EuCu3Si7 (R-3c)

The starting structure is that of CaIr3Si7 (R-3c), with Ca replaced by Eu, and Ir replaced by Cu.

VASP relaxed the atoms and the lattice in PBE+U, with PBE PAW potentials (Si, Cu, Eu), a 520 eV cutoff, Gaussian smearing of 0.1 eV, U = 6 eV on Eu f and 4×4×4 k-points along the computed cell's own vectors. The spins are collinear and spin–orbit coupling is left out, so no moment has an orbital part. An atom's moment is the part within a sphere round it, so the atoms' moments needn't add up to the cell's. In a test, a search of spin orders like the one below ended with antiparallel spins for three in four known antiferromagnets, and with parallel ones for seven in eight ferromagnets.

Computing times, on virtual CPUs of a shared server
Method | k-points | Work | Runs | Total CPU time
PBE+U (VASP) | 4×4×4 | 1 cell of 22 atoms, relaxed | 3 | 8.8 h
A total includes any relaxation, mostly from another method's geometry, and further runs for band edges, spin states, other properties or references, whose cells and meshes can differ.

The PBE+U formation energy is against the pure elements, each relaxed by the same method, and has no fitted corrections. In a test on known compounds, such values lay typically 0.05 eV per atom from measured enthalpies, and over 0.18 in one case of ten.

Property | Method and value
Net spin moment of the 22-atom cell | PBE+U gives 14.13 μB
Formation energy | PBE+U gives 0.047 eV/atom
Volume | PBE+U gives 15.79 Å³ per atom

In PBE+U the state given has parallel spins, and no gap or one of under 0.1 eV. Its spins started with sizes of 7 μB on Eu. The crystal was first relaxed from a start with parallel spins, and one other pattern of signs was then tried at that geometry. The first state is the one given. The other had antiparallel spins that cancel, and lay 6 meV per atom of Eu above it. So small a difference leaves the true order open. The relaxation kept the symmetry of the atoms and their starting spins. Any distortions of under 0.02 Å were then averaged out.

As the formation energy is positive, the crystal is unstable against its elements in this method.

The crystal is trigonal (R-3c). Its 22-atom cell in fractional coordinates:
a, b, c = 7.922, 7.922, 7.922 Å; α, β, γ = 59.48°, 59.48°, 59.48°
Si 0.6506 0.4308 0.8228
Si 0.4308 0.8228 0.6506
Si 0.8228 0.6506 0.4308
Si 0.1506 0.3228 0.9308
Si 0.3228 0.9308 0.1506
Si 0.9308 0.1506 0.3228
Si 0.3494 0.5692 0.1772
Si 0.5692 0.1772 0.3494
Si 0.1772 0.3494 0.5692
Si 0.8494 0.6772 0.0692
Si 0.6772 0.0692 0.8494
Si 0.0692 0.8494 0.6772
Si 0.75 0.75 0.75
Si 0.25 0.25 0.25
Cu 0.75 0.4446 0.0554
Cu 0.4446 0.0554 0.75
Cu 0.0554 0.75 0.4446
Cu 0.25 0.5554 0.9446
Cu 0.5554 0.9446 0.25
Cu 0.9446 0.25 0.5554
Eu 0 0 0
Eu 0.5 0.5 0.5

Spin moments in μB, in the same order of atoms:
PBE+U: 0.00 0.00 0.00 0.00 0.00 0.00 0.00 0.00 0.00 0.00 0.00 0.00 0.00 0.00 0.00 0.00 0.00 0.00 0.00 0.00 6.68 6.68